Relaxed structures: AlGaN2

In AlGaN2, every Al atom was replaced by Y or Sb. Each began in the structure of AlGaN2, and the atoms and the lattice relaxed within its symmetry.

AlGaN2 (P-3m1), relaxed in optPBE-vdW (VASP):
{"group": "P-3m1", "cell": {"a": 2.953, "c": 14.498}, "sites": [["Al", "1b", 0, 0, 0.5], ["Al", "2d", "1/3", "2/3", 0.6617], ["Ga", "1a", 0, 0, 0], ["Ga", "2d", "1/3", "2/3", 0.1718], ["N", "2c", 0, 0, 0.2592], ["N", "2d", "1/3", "2/3", 0.4192], ["N", "2d", "1/3", "2/3", 0.914]]}

AlGaN2 (P-3m1), relaxed in MN15 (VASP):
{"group": "P-3m1", "cell": {"a": 2.906, "c": 14.268}, "sites": [["Al", "1b", 0, 0, 0.5], ["Al", "2d", "1/3", "2/3", 0.6621], ["Ga", "1a", 0, 0, 0], ["Ga", "2d", "1/3", "2/3", 0.1714], ["N", "2c", 0, 0, 0.2582], ["N", "2d", "1/3", "2/3", 0.419], ["N", "2d", "1/3", "2/3", 0.9143]]}

YGaN2 (P-3m1), unstable to distortion according to a learned potential, relaxed in MN15 (VASP):
{"group": "P-3m1", "cell": {"a": 3.234, "c": 15.564}, "sites": [["Ga", "1a", 0, 0, 0], ["Ga", "2d", "1/3", "2/3", 0.1514], ["N", "2c", 0, 0, 0.225], ["N", "2d", "1/3", "2/3", 0.4074], ["N", "2d", "1/3", "2/3", 0.9243], ["Y", "1b", 0, 0, 0.5], ["Y", "2d", "1/3", "2/3", 0.6855]]}

SbGaN2 (P-3m1), unstable to distortion according to a learned potential, relaxed in r2SCAN (VASP):
{"group": "P-3m1", "cell": {"a": 3.129, "c": 19.407}, "sites": [["Ga", "1a", 0, 0, 0], ["Ga", "2d", "1/3", "2/3", 0.1231], ["N", "2c", 0, 0, 0.1885], ["N", "2d", "1/3", "2/3", 0.3143], ["N", "2d", "1/3", "2/3", 0.9369], ["Sb", "1b", 0, 0, 0.5], ["Sb", "2d", "1/3", "2/3", 0.736]]}

SbGaN2 (P-3m1), unstable to distortion according to a learned potential, relaxed in PBEsol (VASP):
{"group": "P-3m1", "cell": {"a": 3.127, "c": 18.751}, "sites": [["Ga", "1a", 0, 0, 0], ["Ga", "2d", "1/3", "2/3", 0.1272], ["N", "2c", 0, 0, 0.1944], ["N", "2d", "1/3", "2/3", 0.3269], ["N", "2d", "1/3", "2/3", 0.9347], ["Sb", "1b", 0, 0, 0.5], ["Sb", "2d", "1/3", "2/3", 0.727]]}

SbGaN2 (P-3m1), unstable to distortion according to a learned potential, relaxed in optPBE-vdW (VASP):
{"group": "P-3m1", "cell": {"a": 3.177, "c": 18.98}, "sites": [["Ga", "1a", 0, 0, 0], ["Ga", "2d", "1/3", "2/3", 0.1277], ["N", "2c", 0, 0, 0.1952], ["N", "2d", "1/3", "2/3", 0.3281], ["N", "2d", "1/3", "2/3", 0.9344], ["Sb", "1b", 0, 0, 0.5], ["Sb", "2d", "1/3", "2/3", 0.7259]]}

SbGaN2 (P-3m1), held on the lattice of AlGaN2, relaxed in r2SCAN (VASP):
{"group": "P-3m1", "cell": {"a": 2.92, "c": 14.33}, "sites": [["Ga", "1a", 0, 0, 0], ["Ga", "2d", "1/3", "2/3", 0.1418], ["N", "2c", 0, 0, 0.2148], ["N", "2d", "1/3", "2/3", 0.3786], ["N", "2d", "1/3", "2/3", 0.9277], ["Sb", "1b", 0, 0, 0.5], ["Sb", "2d", "1/3", "2/3", 0.6946]]}

SbGaN2 (P-3m1), held on the lattice of AlGaN2, relaxed in PBEsol (VASP):
{"group": "P-3m1", "cell": {"a": 2.923, "c": 14.344}, "sites": [["Ga", "1a", 0, 0, 0], ["Ga", "2d", "1/3", "2/3", 0.1417], ["N", "2c", 0, 0, 0.2138], ["N", "2d", "1/3", "2/3", 0.382], ["N", "2d", "1/3", "2/3", 0.9278], ["Sb", "1b", 0, 0, 0.5], ["Sb", "2d", "1/3", "2/3", 0.6944]]}
